Relaxed structures: Lu4AlNbO10

Biaxial strain was applied to Lu4AlNbO10 in the (100) plane. Positive strain is tensile. Indices refer to the conventional cell of the ordered crystal (Cc). The atoms and the rest of the lattice relaxed, so that the only stress is the imposed one.

Lu4AlNbO10 (Cc), -1.2% biaxial strain in the (100) plane, relaxed in PBE:
{"group": "Cc", "cell": {"a": 14.965, "b": 6.771, "c": 10.51, "beta": 121.08}, "sites": [["Al", "4a", 0.1852, 0.1109, 0.814], ["Lu", "4a", 0.0498, 0.2358, 0.9919], ["Lu", "4a", 0.1296, 0.3709, 0.3427], ["Lu", "4a", 0.3547, 0.1189, 0.6508], ["Lu", "4a", 0.4571, 0.2302, 0.012], ["Nb", "4a", 0.3106, 0.4032, 0.1794], ["O", "4a", 0.0068, 0.4184, 0.3861], ["O", "4a", 0.0787, 0.0446, 0.6347], ["O", "4a", 0.146, 0.3092, 0.8894], ["O", "4a", 0.1941, 0.3416, 0.1925], ["O", "4a", 0.2037, 0.0814, 0.4399], ["O", "4a", 0.2994, 0.1739, 0.8073], ["O", "4a", 0.3009, 0.4103, 0.5465], ["O", "4a", 0.3749, 0.1968, 0.1428], ["O", "4a", 0.421, 0.4809, 0.3619], ["O", "4a", 0.4876, 0.1004, 0.608]]}

Lu4AlNbO10 (Cc), -2.4% biaxial strain in the (100) plane, relaxed in PBE:
{"group": "Cc", "cell": {"a": 15.078, "b": 6.689, "c": 10.382, "beta": 120.72}, "sites": [["Al", "4a", 0.1867, 0.1148, 0.8122], ["Lu", "4a", 0.0491, 0.2398, 0.9872], ["Lu", "4a", 0.1276, 0.3635, 0.3416], ["Lu", "4a", 0.3558, 0.1188, 0.6512], ["Lu", "4a", 0.4589, 0.2337, 0.0173], ["Nb", "4a", 0.3104, 0.4085, 0.1842], ["O", "4a", 0.0069, 0.4166, 0.3879], ["O", "4a", 0.0814, 0.0409, 0.6343], ["O", "4a", 0.1407, 0.3136, 0.8787], ["O", "4a", 0.1924, 0.3446, 0.19], ["O", "4a", 0.2062, 0.0758, 0.4424], ["O", "4a", 0.2992, 0.4118, 0.5439], ["O", "4a", 0.3005, 0.1817, 0.8078], ["O", "4a", 0.3752, 0.2003, 0.1473], ["O", "4a", 0.4223, 0.4827, 0.3664], ["O", "4a", 0.4865, 0.1031, 0.6074]]}

Lu4AlNbO10 (Cc), -3.6% biaxial strain in the (100) plane, relaxed in PBE:
{"group": "Cc", "cell": {"a": 15.063, "b": 6.607, "c": 10.254, "beta": 120.35}, "sites": [["Al", "4a", 0.189, 0.1335, 0.8083], ["Lu", "4a", 0.0444, 0.2593, 0.9684], ["Lu", "4a", 0.1217, 0.3216, 0.3275], ["Lu", "4a", 0.3572, 0.0939, 0.6543], ["Lu", "4a", 0.4783, 0.2478, 0.0519], ["Nb", "4a", 0.3129, 0.4572, 0.2048], ["O", "4a", 0.0123, 0.3996, 0.3969], ["O", "4a", 0.0919, 0.0037, 0.1512], ["O", "4a", 0.111, 0.3314, 0.8137], ["O", "4a", 0.1904, 0.3584, 0.1796], ["O", "4a", 0.2108, 0.0358, 0.4539], ["O", "4a", 0.2906, 0.3976, 0.538], ["O", "4a", 0.2967, 0.2288, 0.7963], ["O", "4a", 0.3812, 0.2321, 0.1711], ["O", "4a", 0.4356, 0.4937, 0.3885], ["O", "4a", 0.4762, 0.1087, 0.5956]]}

Lu4AlNbO10 (Cc), -3.6% biaxial strain in the (100) plane, other dimensions held, relaxed in PBE:
{"group": "Cc", "cell": {"a": 14.715, "b": 6.607, "c": 10.254, "beta": 120.45}, "sites": [["Al", "4a", 0.1885, 0.1373, 0.8129], ["Lu", "4a", 0.0521, 0.2532, 0.9713], ["Lu", "4a", 0.1176, 0.3084, 0.3233], ["Lu", "4a", 0.3553, 0.0841, 0.6566], ["Lu", "4a", 0.4789, 0.2428, 0.0496], ["Nb", "4a", 0.3159, 0.466, 0.2036], ["O", "4a", 0.0119, 0.413, 0.3965], ["O", "4a", 0.0918, 0.0091, 0.1591], ["O", "4a", 0.109, 0.3403, 0.8057], ["O", "4a", 0.1951, 0.3568, 0.1872], ["O", "4a", 0.2009, 0.0171, 0.4619], ["O", "4a", 0.2855, 0.3836, 0.5356], ["O", "4a", 0.3004, 0.2266, 0.8045], ["O", "4a", 0.3782, 0.2401, 0.1607], ["O", "4a", 0.4468, 0.4931, 0.88], ["O", "4a", 0.4722, 0.1163, 0.5913]]}
